LaYAlGaO6 (R3)

This crystal was built from LaYAl2O6 (R32; itself made from LaAlO3 by substitution) by replacing 50% of the Al by Ga in an ordered pattern.

Method
Structure relaxed by PBE in the program VASP. Also run on that structure: G0W0@PBE (VASP) and r2SCAN (VASP). Relaxed separately: the machine-learned potential SevenNet-0+D3(BJ).

Computing times, on virtual CPUs of a shared server
Method | k-points | One run
PBE (VASP) | 6×6×6 | not given
r2SCAN (VASP) | 6×6×6 | not given
PBE0@PBE (GPAW) | 4×4×4 | 4.7 min on 4 CPUs
G0W0@PBE (VASP) | 3×3×3 | not given
SevenNet-0+D3(BJ) | n/a | under 1 s on 1 CPU
One run is the wall time to compute the 10-atom cell from scratch, at fixed geometry with those k-points, plus any analysis of its bands, orbitals and charges, which differs between methods.

The G0W0@PBE k-mesh misses a band edge, which was reached by a step of 0.10 eV along the PBE bands.

Properties
Property | Method and value
Band gap (eV) | PBE gives 4.52, G0W0@PBE gives 6.38, r2SCAN gives 5.31
Formation energy (eV/atom) | PBE gives −2.976, SevenNet-0+D3(BJ) gives −3.113
Volume per atom (Å³) | PBE gives 11.37, SevenNet-0+D3(BJ) gives 11.10
Bulk modulus (GPa) | PBE gives 156, SevenNet-0+D3(BJ) gives 164
Harmonic-mean electron mass (m_e) | PBE gives 0.571, r2SCAN gives 0.640
Shear modulus (GPa) | PBE gives 85, SevenNet-0+D3(BJ) gives 67

In PBE the gap is nearly direct; the valence edge is mainly O p.

Stability
At 0 K, PBE finds no imaginary vibration at the zone centre.

Structure
The crystal is trigonal (R3). Its primitive cell in extended XYZ format, in Å:
10
Lattice="2.7283 -1.5752 4.4081 0 3.1503 4.4081 -2.7283 -1.5752 4.4081" pbc="T T T"
O 0.346 1.499 8.764
O -1.471 -0.45 8.764
O 1.126 -1.049 8.764
O 2.263 0.036 6.571
O -1.1 -1.978 6.571
O -1.163 1.942 6.571
Ga 0 0 3.315
Al 0 0 9.935
Y 0 0 6.831
La 0 0 0.036

La has 3 O at 2.39 Å; Y has 6 O at 2.28 to 2.47 Å; Al has 6 O at 1.92 to 1.93 Å.